Na8SF6 (R-3)

This crystal was derived from Ag8SF6 (R-3) by replacing Ag by Na.

How was it computed?
VASP relaxed the cell in r2SCAN, with PBE PAW potentials (F, Na_pv, S), a 520 eV cutoff, Gaussian smearing of 0.02 eV. That geometry also served for the hybrid HSE06 (VASP). A copy was also relaxed with PBEsol (Quantum ESPRESSO) and the machine-learned potential PET-MAD-S 1.6+D3(BJ).

Computing times, on virtual CPUs of a shared Intel Xeon server
Method | k-points | One run
r2SCAN (VASP) | 4×4×4 | not given
PBEsol (Quantum ESPRESSO) | 4×4×4 | 98 s on 4 CPUs
SCAN (VASP) | 4×4×4 | not given
HSE12s (VASP) | 2×2×2 | not given
HSE06 (VASP) | 2×2×2 | not given
PET-MAD-S 1.6+D3(BJ) | n/a | under 1 s on 1 CPU
One run is the wall time to compute the 15-atom cell from scratch, at fixed geometry with those k-points, plus any analysis of its bands, orbitals and charges, which differs between methods.

The cell's proportions changed by 22% as it relaxed. The formation energy's elemental references include the S8 molecule.

What does the calculation predict?
Method | Band gap (eV) | Formation energy (eV/atom) | Volume per atom (Å³) | Harmonic-mean electron mass (m_e)
r2SCAN | 3.53 | −2.516 | 15.34 | 0.505
HSE06 | 4.25 | n/a | n/a | n/a
PBEsol | 2.90 | −2.264 | 15.88 | 0.476
PET-MAD-S 1.6+D3(BJ) | n/a | −2.556 | 15.02 | n/a

In r2SCAN the gap is direct; the valence edge is mainly S p; the conduction edge is mainly Na s and F s.

What is known of its stability?
At 0 K, PET-MAD-S 1.6+D3(BJ) finds almost no stiffness against one strain.

Where are the atoms?
Trigonal, R-3 (No. 148, hexagonal axes), with a = 9.559 Å, c = 8.724 Å
F 18f (0.3176, 0.4339, 0.011)
S 3a (0, 0, 0)
Na 6c (0, 0, 0.310), 18f (0.0765, 0.2930, 0.125)

Na has 3 F at 2.17 to 2.30 and 1 S at 2.71 to 2.74 Å.